ZrTa2W3C6 (Cm)

The starting structure is that of TaC (Fm-3m), with 1/2 of the Ta replaced by W and 1/6 of the Ta replaced by Zr in one ordered arrangement.

PBE: plane-wave DFT (VASP), gave the structure
PET-OMat-S: machine-learned potential, relaxed for itself

Computing times, on virtual CPUs of a shared server
Method | k-points | One run
PBE (VASP) | 10×6×10 | 4.2 min on 8 CPUs
PET-OMat-S | n/a | under 1 s on 1 CPU
One run is the wall time to compute the 12-atom cell from scratch, at fixed geometry with those k-points, plus any analysis of its bands, orbitals and charges, which differs between methods.

The density of states is a broadened average over interpolated bands, and can be 20% or more from the value at the Fermi level itself. The formation energy's elemental references include diamond-cubic C. The k-mesh alone can make changes of about 3% in the density of states, so its trend here is hardly resolved.

Monoclinic, Cm (No. 8), with a = 16.382 Å, b = 3.146 Å, c = 5.479 Å, β = 109.0°
C 2a (0.7511, 0, 0.758), 2a (0.0750, 0, 0.420), 2a (0.9149, 0, 0.577), 2a (0.4216, 0, 0.084), 2a (0.2527, 0, 0.246), 2a (0.5843, 0, 0.912)
Zr 2a (0.6618, 0, 0.331)
Ta 2a (0.3315, 0, 0.657), 2a (0.8378, 0, 0.166)
W 2a (0.9963, 0, 0.975), 2a (0.1712, 0, 0.845), 2a (0.5017, 0, 0.529)

Property | PBE | PET-OMat-S
Formation energy (eV/atom) | −0.291 | −0.274
Volume per atom (Å³) | 11.13 | 11.12
Bulk modulus (GPa) | n/a | 307
Density of states within 0.4 eV of E_F (states/eV per atom) | 0.37 | n/a

It has no band gap in PBE.

At 0 K, PET-OMat-S finds it unstable, with imaginary vibration in a supercell of 48 atoms (down to 57i cm⁻¹).